Relaxed structures: YNiO3

Films of YNiO3 with (001) faces were cut to different thicknesses. Each has the bulk's composition, and bare surfaces. The in-plane lattice was held at the bulk's, and all atoms relaxed.

The (001) surface of YNiO3 (Pnma), 5.1 Å film, spin-polarized, relaxed in r2SCAN:
20
Lattice="5.4919 0 0 0 7.3962 0 0 0 17.5519" pbc="T T F"
O 1.035 3.88 6.67
O 1.035 7.214 6.67
O 2.587 1.849 7.026
Ni 2.638 0.038 7.549
Y 0.407 1.849 7.526
Ni 2.638 3.661 7.549
Y 5.408 5.547 7.505
O 3.046 5.547 7.81
O 4.333 0.347 8.31
O 4.333 3.351 8.31
O 1.587 0.347 9.242
O 1.587 3.351 9.242
O 0.3 5.547 9.742
Ni 5.384 0.038 10.003
Y 3.153 1.849 10.026
Ni 5.384 3.661 10.003
Y 2.662 5.547 10.047
O 5.333 1.849 10.525
O 3.781 3.88 10.882
O 3.781 7.214 10.882

The (001) surface of YNiO3 (Pnma), 5.1 Å film, spin-polarized, relaxed in PBEsol:
20
Lattice="5.4911 0 0 0 7.3218 0 0 0 17.5519" pbc="T T F"
O 1.034 3.838 6.7
O 1.034 7.145 6.7
O 2.59 1.83 7.03
Y 5.378 5.491 7.517
Ni 2.638 0.036 7.563
Y 0.429 1.83 7.565
Ni 2.638 3.625 7.563
O 3.055 5.491 7.825
O 4.329 0.342 8.272
O 4.329 3.319 8.272
O 1.584 0.342 9.28
O 1.584 3.319 9.28
O 0.31 5.491 9.727
Ni 5.384 0.036 9.989
Y 3.175 1.83 9.987
Ni 5.384 3.625 9.989
Y 2.632 5.491 10.035
O 5.336 1.83 10.522
O 3.779 3.838 10.852
O 3.779 7.145 10.852

The (001) surface of YNiO3 (Pnma), 7.7 Å film, spin-polarized, relaxed in r2SCAN:
30
Lattice="5.4919 0 0 0 7.3962 0 0 0 20.116" pbc="T T F"
O 0.969 3.879 6.646
O 0.969 7.215 6.646
O 2.546 1.849 6.978
Y 5.269 5.547 7.421
Ni 2.588 0.032 7.515
Y 0.339 1.849 7.489
Ni 2.588 3.666 7.515
O 2.96 5.547 7.806
O 4.276 0.367 8.363
O 4.276 3.331 8.363
O 1.603 0.375 9.168
O 1.603 3.323 9.168
O 0.213 5.547 9.558
Y 3.109 1.849 9.966
Ni 0 0 10.058
Ni 0 3.698 10.058
Y 2.383 5.547 10.15
O 5.279 1.849 10.558
O 3.889 4.073 10.948
O 3.889 7.021 10.948
O 1.216 4.065 11.753
O 1.216 7.029 11.753
O 2.532 1.849 12.31
Ni 2.904 3.731 12.601
Y 5.153 5.547 12.627
Ni 2.904 7.364 12.601
Y 0.223 1.849 12.695
O 2.945 5.547 13.138
O 4.523 0.181 13.47
O 4.523 3.517 13.47

The (001) surface of YNiO3 (Pnma), 7.7 Å film, spin-polarized, relaxed in PBEsol:
30
Lattice="5.4911 0 0 0 7.3218 0 0 0 20.116" pbc="T T F"
O 0.974 3.84 6.684
O 0.974 7.142 6.684
O 2.56 1.83 6.999
Y 5.247 5.491 7.429
Y 0.37 1.83 7.532
Ni 2.592 0.03 7.551
Ni 2.592 3.631 7.551
O 2.975 5.491 7.841
O 4.288 0.367 8.362
O 4.288 3.294 8.362
O 1.61 0.371 9.2
O 1.61 3.29 9.2
O 0.212 5.491 9.547
Y 3.136 1.83 9.955
Ni 0 0 10.058
Ni 0 3.661 10.058
Y 2.355 5.491 10.161
O 5.279 1.83 10.569
O 3.881 4.032 10.916
O 3.881 6.951 10.916
O 1.203 4.028 11.754
O 1.203 6.955 11.754
O 2.516 1.83 12.275
Ni 2.899 3.691 12.565
Y 5.121 5.491 12.584
Ni 2.899 7.292 12.565
Y 0.245 1.83 12.687
O 2.931 5.491 13.117
O 4.517 0.179 13.432
O 4.517 3.482 13.432

The (001) surface of YNiO3 (Pnma), 10.3 Å film, spin-polarized, relaxed in r2SCAN:
40
Lattice="5.4919 0 0 0 7.3962 0 0 0 22.6801" pbc="T T F"
O 1.016 3.873 6.635
O 1.016 7.221 6.635
O 2.602 1.849 6.988
Y 5.315 5.547 7.398
Ni 2.632 0.03 7.507
Y 0.4 1.849 7.512
Ni 2.632 3.668 7.507
O 3.001 5.547 7.781
O 4.327 0.355 8.379
O 4.327 3.343 8.379
O 1.637 0.367 9.153
O 1.637 3.331 9.153
O 0.217 5.547 9.536
Y 3.162 1.849 9.937
Ni 0.001 3.701 10.049
Ni 0.001 7.393 10.049
Y 2.418 5.547 10.098
O 5.324 1.849 10.558
O 3.883 4.086 11.02
O 3.883 7.008 11.02
O 1.137 4.086 11.66
O 1.137 7.008 11.66
O 2.578 1.849 12.122
Ni 2.747 3.701 12.632
Y 5.164 5.547 12.582
Ni 2.747 7.393 12.632
Y 0.416 1.849 12.743
O 2.963 5.547 13.144
O 4.382 0.367 13.527
O 4.382 3.331 13.527
O 1.581 0.355 14.301
O 1.581 3.343 14.301
O 0.255 5.547 14.9
Ni 5.378 0.03 15.173
Y 3.146 1.849 15.169
Ni 5.378 3.668 15.173
Y 2.569 5.547 15.282
O 5.348 1.849 15.692
O 3.762 3.873 16.045
O 3.762 7.221 16.045

The (001) surface of YNiO3 (Pnma), 10.3 Å film, spin-polarized, relaxed in PBEsol:
40
Lattice="5.4911 0 0 0 7.3218 0 0 0 22.6801" pbc="T T F"
O 1.028 3.833 6.68
O 1.028 7.15 6.68
O 2.633 1.83 7.032
Y 5.305 5.491 7.421
Ni 2.647 0.026 7.554
Y 0.433 1.83 7.562
Ni 2.647 3.635 7.554
O 3.022 5.491 7.825
O 4.347 0.354 8.41
O 4.347 3.307 8.41
O 1.626 0.359 9.188
O 1.626 3.302 9.188
O 0.197 5.491 9.551
Y 3.175 1.83 9.932
Ni 5.475 0 10.064
Ni 5.475 3.661 10.064
Y 2.38 5.491 10.114
O 5.313 1.83 10.585
O 3.849 4.041 11.023
O 3.849 6.942 11.023
O 1.104 4.041 11.657
O 1.104 6.942 11.657
O 2.568 1.83 12.095
Ni 2.73 0 12.616
Ni 2.73 3.661 12.616
Y 5.125 5.491 12.566
Y 0.43 1.83 12.748
O 2.942 5.491 13.129
O 4.371 0.359 13.492
O 4.371 3.302 13.492
O 1.602 0.354 14.27
O 1.602 3.307 14.27
O 0.277 5.491 14.855
Ni 5.392 0.026 15.126
Y 3.178 1.83 15.118
Ni 5.392 3.635 15.126
Y 2.559 5.491 15.259
O 5.379 1.83 15.649
O 3.774 3.833 16
O 3.774 7.15 16
